Relaxed structures: HfTiSi4

The amount of Ga in HfTiSi4 was varied, by putting it in place of one Si atom (site 3 of 4) in cells of 30, 12 and 6 atoms. In each cell the atoms and the lattice relaxed.

Ga substituting for Si (site 3 of 4) in HfTiSi4 (Amm2), 25% Ga, relaxed in PBEsol (VASP):
6
Lattice="0 0 -3.6284 0 3.6255 0 6.9563 0 1.8142" pbc="T T T"
Si 0.907 0 -1.814
Hf 5.561 0 -1.814
Ga 3.424 1.813 -1.814
Si 3.375 0 0
Ti 1.363 1.813 0
Si 6.238 1.813 0
